Relaxed structures: La2Ir4Sn3Ge

One point defect at a time was put into La2Ir4Sn3Ge: Sn vacancy (4-fold site); Sn-on-Ir antisite (site 1 of 3); Ir interstitial. The perfect cell has 30 atoms. Its lattice was held, and the atoms relaxed.

A neutral Sn vacancy (4-fold site) in La2Ir4Sn3Ge (P-4m2), 30-atom cell, relaxed in r2SCAN:
{"group": "C222", "cell": {"a": 6.301, "b": 18.903, "c": 10.693}, "sites": [["Ge", "2c", 0, 0.5, 0.5], ["Ge", "4h", 0, 0.1676, 0.5], ["Ir", "2a", 0, 0, 0], ["Ir", "2b", 0, 0.5, 0], ["Ir", "4g", 0, 0.1623, 0], ["Ir", "4g", 0, 0.3373, 0], ["Ir", "4k", 0.25, 0.25, 0.6154], ["Ir", "8l", 0.1763, 0.0577, 0.4166], ["La", "4k", 0.25, 0.25, 0.2547], ["La", "8l", 0.2434, 0.0833, 0.7461], ["Sn", "4h", 0, 0.344, 0.5], ["Sn", "4k", 0.25, 0.25, 0.8701], ["Sn", "8l", 0.2496, 0.4189, 0.1446]]}

A neutral Sn vacancy (4-fold site) in La2Ir4Sn3Ge (P-4m2), 30-atom cell, relaxed in PBEsol:
{"group": "C222", "cell": {"a": 6.247, "b": 18.741, "c": 10.665}, "sites": [["Ge", "2c", 0, 0.5, 0.5], ["Ge", "4h", 0, 0.1683, 0.5], ["Ir", "2a", 0, 0, 0], ["Ir", "2b", 0, 0.5, 0], ["Ir", "4g", 0, 0.1604, 0], ["Ir", "4g", 0, 0.3392, 0], ["Ir", "4k", 0.25, 0.25, 0.6176], ["Ir", "8l", 0.173, 0.057, 0.4151], ["La", "4k", 0.25, 0.25, 0.2514], ["La", "8l", 0.2447, 0.0843, 0.7459], ["Sn", "4h", 0, 0.344, 0.5], ["Sn", "4k", 0.25, 0.25, 0.8718], ["Sn", "8l", 0.2498, 0.4199, 0.1486]]}

A neutral Sn-on-Ir antisite (site 1 of 3) in La2Ir4Sn3Ge (P-4m2), 30-atom cell, relaxed in r2SCAN:
{"group": "C222", "cell": {"a": 6.301, "b": 18.903, "c": 10.693}, "sites": [["Ge", "2d", 0, 0, 0.5], ["Ge", "4h", 0, 0.3324, 0.5], ["Ir", "2b", 0, 0.5, 0], ["Ir", "4g", 0, 0.1645, 0], ["Ir", "4g", 0, 0.3339, 0], ["Ir", "4k", 0.25, 0.25, 0.3738], ["Ir", "8l", 0.2496, 0.4154, 0.6178], ["La", "4k", 0.25, 0.25, 0.7422], ["La", "8l", 0.2427, 0.0848, 0.2625], ["Sn", "2a", 0, 0, 0], ["Sn", "2c", 0, 0.5, 0.5], ["Sn", "4h", 0, 0.1692, 0.5], ["Sn", "4k", 0.25, 0.25, 0.1304], ["Sn", "8l", 0.2313, 0.413, 0.8568]]}

A neutral Sn-on-Ir antisite (site 1 of 3) in La2Ir4Sn3Ge (P-4m2), 30-atom cell, relaxed in PBEsol:
{"group": "C222", "cell": {"a": 6.247, "b": 18.741, "c": 10.665}, "sites": [["Ge", "2d", 0, 0, 0.5], ["Ge", "4h", 0, 0.3325, 0.5], ["Ir", "2b", 0, 0.5, 0], ["Ir", "4g", 0, 0.1652, 0], ["Ir", "4g", 0, 0.3332, 0], ["Ir", "4k", 0.25, 0.25, 0.3741], ["Ir", "8l", 0.2498, 0.4156, 0.6186], ["La", "4k", 0.25, 0.25, 0.7418], ["La", "8l", 0.2426, 0.0845, 0.2619], ["Sn", "2a", 0, 0, 0], ["Sn", "2c", 0, 0.5, 0.5], ["Sn", "4h", 0, 0.1688, 0.5], ["Sn", "4k", 0.25, 0.25, 0.1325], ["Sn", "8l", 0.2315, 0.4126, 0.8566]]}

A neutral Ir interstitial in La2Ir4Sn3Ge (P-4m2), 30-atom cell, relaxed in r2SCAN:
31
Lattice="4.4555 4.4555 0 8.911 -4.4555 0 0 0 -10.6925" pbc="T T T"
Ir 6.585 -2.236 -10.665
Ir 11.094 -2.219 -10.665
Ir 4.384 0 -10.677
Ir 8.863 0.008 -10.682
Ir 13.271 -0.008 -10.682
Ir 6.611 2.228 -10.653
Sn 2.112 0.002 -9.245
Sn 6.655 -0.002 -9.245
Sn 11.067 0 -9.226
La 8.839 -2.228 -8.189
La 4.35 -2.046 -8.002
La 4.417 2.046 -8.002
Ir 12.387 -0.087 -6.812
Ir 9.747 0.087 -6.812
Ir 2.077 0.049 -6.606
Ir 6.69 -0.049 -6.606
Sn 6.644 -2.405 -5.426
Sn 11.034 -2.051 -5.426
Ge 4.384 0 -5.365
Sn 6.611 2.228 -5.29
Ge 0.278 -0.017 -4.814
Ge 8.49 0.017 -4.814
Ir 4.443 -2.142 -3.988
Ir 4.324 2.142 -3.988
Ir 8.839 -2.228 -3.926
La 2.295 0.024 -2.61
La 6.472 -0.024 -2.61
La 11.067 0 -2.636
Sn 8.839 -2.228 -1.355
Sn 8.816 2.195 -1.396
Sn 4.407 2.261 -1.396

A neutral Ir interstitial in La2Ir4Sn3Ge (P-4m2), 30-atom cell, relaxed in PBEsol:
31
Lattice="4.4173 4.4173 0 8.8346 -4.4173 0 0 0 -10.6648" pbc="T T T"
Ir 6.496 -2.204 -10.634
Ir 11.03 -2.213 -10.634
Ir 4.346 0 -10.644
Ir 8.781 0.036 -10.646
Ir 13.163 -0.036 -10.646
Ir 6.555 2.209 -10.62
Sn 2.095 -0.009 -9.193
Sn 6.597 0.009 -9.193
Sn 10.972 0 -9.199
La 8.763 -2.209 -8.227
La 4.317 -2.012 -7.974
La 4.376 2.012 -7.974
Ir 12.31 -0.078 -6.829
Ir 9.634 0.078 -6.829
Ir 6.655 -0.061 -6.578
Ir 2.037 0.061 -6.578
Sn 6.619 -2.423 -5.433
Sn 10.908 -1.994 -5.433
Ge 4.346 0 -5.381
Sn 6.555 2.209 -5.274
Ge 0.247 -0.021 -4.78
Ge 8.445 0.021 -4.78
Ir 4.431 -2.101 -3.996
Ir 4.261 2.101 -3.996
Ir 8.763 -2.209 -3.875
La 2.259 0.04 -2.598
La 6.433 -0.04 -2.598
La 10.972 0 -2.588
Sn 4.389 2.228 -1.424
Sn 8.72 2.189 -1.424
Sn 8.763 -2.209 -1.317
